Relaxed structures: Ba3Nb4O12

One point defect at a time was put into Ba3Nb4O12: O vacancy; Nb vacancy; Ba-on-Nb antisite. The perfect cell has 38 atoms. Its lattice was held, and the atoms relaxed.

A neutral O vacancy in Ba3Nb4O12 (Im-3m), 38-atom cell, relaxed in r2SCAN:
{"group": "Amm2", "cell": {"a": 8.104, "b": 11.46, "c": 11.46}, "sites": [["Ba", "2a", 0, 0, 0.4989], ["Ba", "2b", 0.5, 0, 0.0011], ["Ba", "4d", 0, 0.2476, 0.2496], ["Ba", "4e", 0.5, 0.2483, 0.2503], ["Nb", "4c", 0.2501, 0, 0.2502], ["Nb", "4c", 0.2554, 0, 0.7497], ["Nb", "8f", 0.2493, 0.2497, 0.9998], ["O", "2a", 0, 0, 0.2541], ["O", "2b", 0.5, 0, 0.2459], ["O", "2b", 0.5, 0, 0.7512], ["O", "4d", 0, 0.2465, 0.4999], ["O", "4e", 0.5, 0.2461, 0.0002], ["O", "8f", 0.2409, 0.126, 0.6284], ["O", "8f", 0.2463, 0.1273, 0.3732], ["O", "8f", 0.2516, 0.1256, 0.8723], ["O", "8f", 0.2544, 0.1271, 0.1271]]}

A neutral O vacancy in Ba3Nb4O12 (Im-3m), 38-atom cell, relaxed in PBEsol:
{"group": "Amm2", "cell": {"a": 8.062, "b": 11.401, "c": 11.401}, "sites": [["Ba", "2a", 0, 0, 0.498], ["Ba", "2b", 0.5, 0, 0.0014], ["Ba", "4d", 0, 0.2466, 0.2495], ["Ba", "4e", 0.5, 0.2478, 0.2505], ["Nb", "4c", 0.2502, 0, 0.2502], ["Nb", "4c", 0.2566, 0, 0.7496], ["Nb", "8f", 0.2492, 0.2496, 0.9999], ["O", "2a", 0, 0, 0.2542], ["O", "2b", 0.5, 0, 0.2459], ["O", "2b", 0.5, 0, 0.7506], ["O", "4d", 0, 0.2467, 0.4997], ["O", "4e", 0.5, 0.2463, 0.0005], ["O", "8f", 0.2401, 0.1258, 0.6284], ["O", "8f", 0.2463, 0.1273, 0.3732], ["O", "8f", 0.2517, 0.1255, 0.8723], ["O", "8f", 0.2543, 0.1271, 0.1272]]}

A neutral Nb vacancy in Ba3Nb4O12 (Im-3m), 38-atom cell, relaxed in r2SCAN:
37
Lattice="0 0 -8.1037 0 8.1037 0 8.1037 0 0" pbc="T T T"
O 6.035 6.052 -8.07
Ba 3.874 0.119 -8.004
Ba 0.104 3.853 -7.993
Ba 3.943 3.963 -7.916
O 4.206 1.918 -6.177
Nb 1.921 6.102 -6.18
Nb 6.012 6.176 -6.183
O 7.898 2.023 -6.086
O 6.092 4.089 -6.081
O 2.03 4.238 -6.06
O 4.095 6.111 -6.114
O 8.071 6.053 -6.007
O 6.049 8.059 -5.994
Nb 6.038 2.161 -5.924
O 2.127 7.943 -5.946
Ba 0.089 0.102 -4.208
Ba 0.203 3.952 -4.162
Ba 3.968 0.139 -4.144
O 6.076 2.009 -4.003
O 1.954 6.098 -3.98
O 6.09 6.117 -3.999
O 1.915 1.917 -3.886
O 8.035 2.094 -2.054
Nb 6.152 5.951 -2.119
Nb 2.108 6.147 -2.093
O 6.018 0.017 -2.027
O 4.063 2.003 -2.006
Nb 2.144 2.128 -2.046
O 1.969 4.076 -1.992
O 6.075 4.083 -1.97
O 8.056 6.029 -2.035
O 4.017 6.111 -1.952
O 2.053 8.054 -2.041
Nb 6.165 1.896 -1.91
O 2.001 2.027 -0.181
O 6.028 2.102 -0.039
O 2.029 6.056 -0.006

A neutral Nb vacancy in Ba3Nb4O12 (Im-3m), 38-atom cell, relaxed in PBEsol:
37
Lattice="0 0 -8.0617 0 8.0617 0 8.0617 0 0" pbc="T T T"
Ba 3.852 0.116 -7.96
O 5.997 6.024 -8.036
Ba 0.108 3.834 -7.949
Ba 3.922 3.937 -7.875
O 4.169 1.907 -6.15
O 6.055 4.071 -6.053
Nb 1.943 6.065 -6.125
O 4.061 6.076 -6.074
Nb 6 6.135 -6.144
O 7.876 2.022 -6.047
O 2.002 4.193 -6.04
O 8.027 6.026 -5.978
O 6.018 8.03 -5.964
Nb 6.011 2.133 -5.911
O 2.111 7.918 -5.916
Ba 0.093 0.103 -4.195
Ba 3.944 0.145 -4.124
Ba 0.202 3.929 -4.142
O 6.045 1.996 -3.981
O 1.941 6.066 -3.971
O 6.06 6.087 -3.99
O 1.903 1.913 -3.881
Nb 6.106 5.928 -2.104
Nb 2.081 6.103 -2.069
O 5.989 0.01 -2.017
O 4.044 1.987 -1.994
Nb 2.114 2.094 -2.03
O 8.006 2.086 -2.038
O 1.959 4.06 -1.985
O 6.038 4.052 -1.96
O 8.023 6 -2.018
O 2.038 8.026 -2.028
Nb 6.122 1.895 -1.91
O 4.001 6.083 -1.95
O 2.003 2.033 -0.159
O 6.003 2.091 -0.027
O 2.028 6.028 -0.006

A neutral Ba-on-Nb antisite in Ba3Nb4O12 (Im-3m), 38-atom cell, relaxed in r2SCAN:
{"group": "R3m", "cell": {"a": 11.46, "c": 14.036}, "sites": [["Ba", "3a", 0, 0, 0.4789], ["Ba", "9b", 0.015, 0.5075, 0.9904], ["Ba", "9b", 0.1797, 0.3594, 0.8293], ["Nb", "3a", 0, 0, 0.75], ["Nb", "9b", 0.0042, 0.5021, 0.2392], ["Nb", "9b", 0.0163, 0.5081, 0.7347], ["O", "9b", 0.0841, 0.1682, 0.6587], ["O", "9b", 0.0955, 0.191, 0.166], ["O", "9b", 0.1674, 0.0837, 0.8227], ["O", "9b", 0.1793, 0.0896, 0.3426], ["O", "18c", 0.0052, 0.2565, 0.4945], ["O", "18c", 0.0849, 0.4148, 0.6588]]}

A neutral Ba-on-Nb antisite in Ba3Nb4O12 (Im-3m), 38-atom cell, relaxed in PBEsol:
{"group": "R3m", "cell": {"a": 11.401, "c": 13.963}, "sites": [["Ba", "3a", 0, 0, 0.4786], ["Ba", "9b", 0.015, 0.5075, 0.9905], ["Ba", "9b", 0.1803, 0.3607, 0.8295], ["Nb", "3a", 0, 0, 0.7482], ["Nb", "9b", 0.003, 0.5015, 0.2392], ["Nb", "9b", 0.0144, 0.5072, 0.7357], ["O", "9b", 0.0838, 0.1676, 0.6588], ["O", "9b", 0.0953, 0.1905, 0.1669], ["O", "9b", 0.1679, 0.084, 0.8229], ["O", "9b", 0.1773, 0.0887, 0.3419], ["O", "18c", 0.0043, 0.2557, 0.4939], ["O", "18c", 0.0844, 0.4143, 0.6589]]}
